Monoclinic Ga4SeTe5 from first principles

This crystal was built from Sb4SeTe5 (Cm; itself made from Sb2Te3 by substitution) by replacing Sb by Ga.

Method
rVV10: plane-wave DFT, gave the structure
r2SCAN: meta-GGA DFT, at the rVV10 geometry

Computing times, on virtual CPUs of a shared Intel Xeon (Granite Rapids) server
Method | k-points | One run
rVV10 | 8×8×3 | 2.8 min on 4 CPUs
r2SCAN | 8×8×3 | 5.8 min on 1 CPU
One run is the wall time to compute the 10-atom cell from scratch, at fixed geometry with those k-points, plus any analysis of its bands, orbitals and charges, which differs between methods.

The density of states is a broadened average over interpolated bands, and can be 20% or more from the value at the Fermi level itself. The geometry comes from the rVV10 functional, which tends to make lattice constants too large, by up to about 3%.

Properties
Formation energy (eV/atom): rVV10 gives −0.163
Volume per atom (Å³): rVV10 gives 28.82
Density of states at E_F (states/eV per atom): rVV10 gives 0.32, r2SCAN gives 0.25

It has no band gap in rVV10, and the states at the Fermi level are mainly Te p and Ga s. With 10×10×5 k-points in place of 8×8×3, rVV10 gives a density of states at E_F of 0.29 states/eV per atom.

Structure
The crystal is monoclinic (Cm). Its primitive cell in POSCAR format:
Ga4SeTe5
1.0
8.1327 -2.0235 -0.0311
8.1327 2.0235 -0.0311
-1.0657 0 8.7592
Se Ga Te
1 4 5
Direct
0.4688 0.4688 0.6294
0.9383 0.9383 0.2162
0.0566 0.0566 0.7765
0.2429 0.2429 0.171
0.756 0.756 0.8321
0.8032 0.8032 0.3711
0.1969 0.1969 0.6324
0.5406 0.5406 0.3714
0.622 0.622 0.0185
0.3746 0.3746 0.9814